Sr3MnV2O9 (P1)

The starting structure is that of BaMnO3 (R-3m), with the Mn on one of its sites replaced by V, and Ba replaced by Sr.

VASP relaxed the atoms and the lattice in PBE+U, with PBE PAW potentials (O, V_pv, Mn_pv, Sr_sv), a 520 eV cutoff, Gaussian smearing of 0.05 eV, U = 3.25 eV on V d, U = 3.9 eV on Mn d and 5×5×5 k-points along the computed cell's own vectors. r2SCAN was run once at that geometry, with no U, from the same starting spins. The spins are collinear and spin–orbit coupling is left out, so no moment has an orbital part. An atom's moment is the part within a sphere round it, so the atoms' moments needn't add up to the cell's. In a test, such moments on V to Ni lay typically 0.2 to 0.4 μB from measured ordered moments. In a test, a search of spin orders like the one below ended with antiparallel spins for three in four known antiferromagnets, and with parallel ones for seven in eight ferromagnets.

Computing times, on virtual CPUs of a shared server
Method | k-points | Work | Runs | Total CPU time
PBE+U (VASP) | 5×5×5 | 1 cell of 15 atoms, relaxed | 19 | 12 h
r2SCAN (VASP) | 5×5×5 | 1 cell of 15 atoms, fixed geometry | 1 | 93 min
A total includes any relaxation, mostly from another method's geometry, and further runs for band edges, spin states, other properties or references, whose cells and meshes can differ.

The PBE+U formation energy is against the pure elements, each relaxed by the same method but with no U on V or Mn. It includes the fitted corrections of Wang et al. (2021) that the Materials Project uses: −0.687 eV for each O, −1.700 eV for each V and −1.668 eV for each Mn. In a test on known compounds, such values lay typically 0.05 eV per atom from measured enthalpies, and over 0.18 in one case of ten. It doesn't show whether the crystal is stable against other compounds.

The crystal is triclinic (P1). Its 15-atom cell in fractional coordinates:
a, b, c = 5.613, 5.609, 7.853 Å; α, β, γ = 111.86°, 111.97°, 59.55°
O 0.0428 0.4537 0.9731
O 0.5523 0.9694 0.0182
O 0.5456 0.4837 0.0173
O 0.27 0.3008 0.3288
O 0.7373 0.2934 0.3414
O 0.2769 0.7567 0.3281
O 0.2389 0.7235 0.6812
O 0.6986 0.7191 0.6689
O 0.6952 0.2567 0.6704
V 0.6244 0.619 0.8611
V 0.3846 0.3817 0.1426
Mn 0.4782 0.5128 0.5017
Sr 0.7632 0.7934 0.3559
Sr 0.1904 0.2183 0.6186
Sr 0.9861 0.9899 0.9622

Spin moments in μB, in the same order of atoms:
PBE+U: −0.04 −0.03 0.02 −0.02 −0.05 −0.02 −0.01 −0.01 −0.04 1.01 1.01 3.02 0.00 0.00 0.00
r2SCAN: −0.04 −0.04 0.02 0.02 −0.02 0.01 0.02 0.02 −0.01 1.01 0.99 2.83 0.00 0.00 0.00

Property | Method and value
Net spin moment of the 15-atom cell | PBE+U gives 5.00 μB, r2SCAN gives 5.00 μB
Formation energy | PBE+U gives −2.747 eV/atom
Volume | PBE+U gives 12.83 Å³ per atom

In PBE+U the state given has parallel spins, and a gap at the computed k-points. Its spins started with sizes of 3 μB on V and 5 μB on Mn. The crystal was first relaxed from a start with parallel spins, and two other patterns of signs were then tried at that geometry. The first state was taken further. The nearest other had antiparallel spins that don't cancel, with a net moment of 1.00 μB for this cell, and lay 6 meV per atom of Mn or V above it. So small a difference leaves the true order open. While the symmetry was kept, the lowest of these states had partly filled d levels and no gap. So it was relaxed again with no symmetry, which lets the d orbitals fill otherwise. That lowered it by 28 meV per atom, and gave the structure and values here. The orders weren't compared again. Any distortions of under 0.02 Å were then averaged out. The crystal started in the space group R-3m and ended in P1. That change may belong to this one state at 0 K, and need not be seen in a sample.